Relaxed structures: Zr2Rh

Films of Zr2Rh with (101) faces were cut to different thicknesses. Each has the bulk's composition, and bare surfaces. The in-plane lattice was held at the bulk's, and all atoms relaxed.

The (101) surface of Zr2Rh (I4/mcm), 4.2 Å film, relaxed in r2SCAN:
6
Lattice="5.3908 -0.0164 0 -1.4654 5.1879 0 0 0 15.8245" pbc="T T F"
Zr 3.272 2.911 6.633
Rh 0.529 3.624 6.953
Zr 0.719 0.785 7.214
Zr 3.627 -0.009 8.611
Rh 2.352 2.341 8.872
Zr -0.391 3.053 9.192

The (101) surface of Zr2Rh (I4/mcm), 4.2 Å film, relaxed in PBEsol:
6
Lattice="5.3356 0 0 -1.4347 5.1391 0 0 0 15.8245" pbc="T T F"
Zr 3.265 2.846 6.661
Rh 0.579 3.609 6.941
Zr 0.713 0.77 7.223
Zr 3.591 0.013 8.602
Rh 2.291 2.313 8.883
Zr -0.396 3.076 9.163

The (101) surface of Zr2Rh (I4/mcm), 6.3 Å film, relaxed in r2SCAN:
9
Lattice="5.3908 -0.0164 0 -1.4654 5.1879 0 0 0 17.9247" pbc="T T F"
Zr 3.292 2.96 6.63
Rh 0.54 3.487 6.877
Zr 0.755 0.817 7.268
Zr 3.554 0.071 8.626
Rh 2.213 2.491 8.962
Zr -0.479 3.132 9.299
Zr 0.992 0.637 10.657
Rh 3.622 1.147 11.048
Zr 2.374 3.657 11.295

The (101) surface of Zr2Rh (I4/mcm), 6.3 Å film, relaxed in PBEsol:
9
Lattice="5.3356 0 0 -1.4347 5.1391 0 0 0 17.9247" pbc="T T F"
Zr 3.307 2.917 6.656
Rh 0.608 3.456 6.885
Zr 0.759 0.774 7.285
Zr 3.567 0.069 8.637
Rh 2.158 2.424 8.962
Zr -0.49 3.148 9.288
Zr 0.945 0.633 10.64
Rh 3.568 1.209 11.04
Zr 2.324 3.664 11.268

The (101) surface of Zr2Rh (I4/mcm), 8.4 Å film, relaxed in r2SCAN:
12
Lattice="5.3908 -0.0164 0 -1.4654 5.1879 0 0 0 20.0249" pbc="T T F"
Zr 3.327 3.033 6.541
Rh 0.533 3.577 6.877
Zr 0.742 0.863 7.215
Zr 3.565 0.021 8.62
Rh 2.267 2.385 8.83
Zr -0.509 3.112 9.274
Zr 0.905 0.663 10.751
Rh 3.52 1.373 11.195
Zr 2.221 3.738 11.404
Zr -0.346 2.912 12.81
Rh 5.253 0.182 13.148
Zr 2.46 0.725 13.484

The (101) surface of Zr2Rh (I4/mcm), 8.4 Å film, relaxed in PBEsol:
12
Lattice="5.3356 0 0 -1.4347 5.1391 0 0 0 20.0249" pbc="T T F"
Zr 3.386 2.878 6.62
Rh 0.638 3.473 6.883
Zr 0.767 0.752 7.314
Zr 3.597 0.01 8.625
Rh 2.232 2.348 8.883
Zr -0.467 3.12 9.293
Zr 0.87 0.624 10.732
Rh 3.507 1.396 11.142
Zr 2.142 3.734 11.4
Zr -0.363 2.992 12.711
Rh 5.101 0.271 13.142
Zr 2.353 0.866 13.405

The (101) surface of Zr2Rh (I4/mcm), 10.5 Å film, relaxed in r2SCAN:
15
Lattice="5.3908 -0.0164 0 -1.4654 5.1879 0 0 0 22.1251" pbc="T T F"
Zr 3.376 2.992 6.561
Rh 0.553 3.545 6.853
Zr 0.751 0.828 7.259
Zr 2.089 5.174 8.61
Rh 2.279 2.37 8.822
Zr -0.494 3.112 9.298
Zr 0.907 0.612 10.704
Rh 3.595 1.295 11.063
Zr 2.194 3.71 11.422
Zr -0.411 3.049 12.827
Rh 4.984 0.317 13.303
Zr 2.345 0.904 13.515
Zr 2.444 3.618 14.866
Rh -0.276 4.175 15.272
Zr -0.103 1.557 15.564

The (101) surface of Zr2Rh (I4/mcm), 10.5 Å film, relaxed in PBEsol:
15
Lattice="5.3356 0 0 -1.4347 5.1391 0 0 0 22.1251" pbc="T T F"
Zr 3.416 2.873 6.633
Rh 0.638 3.474 6.879
Zr 0.774 0.75 7.333
Zr 2.148 5.123 8.623
Rh 2.263 2.347 8.876
Zr -0.449 3.108 9.326
Zr 0.905 0.605 10.709
Rh 3.576 1.313 11.063
Zr 2.178 3.689 11.416
Zr -0.383 3.058 12.799
Rh 4.924 0.327 13.249
Zr 2.294 0.962 13.502
Zr 2.352 3.602 14.792
Rh -0.323 4.204 15.246
Zr -0.215 1.578 15.492
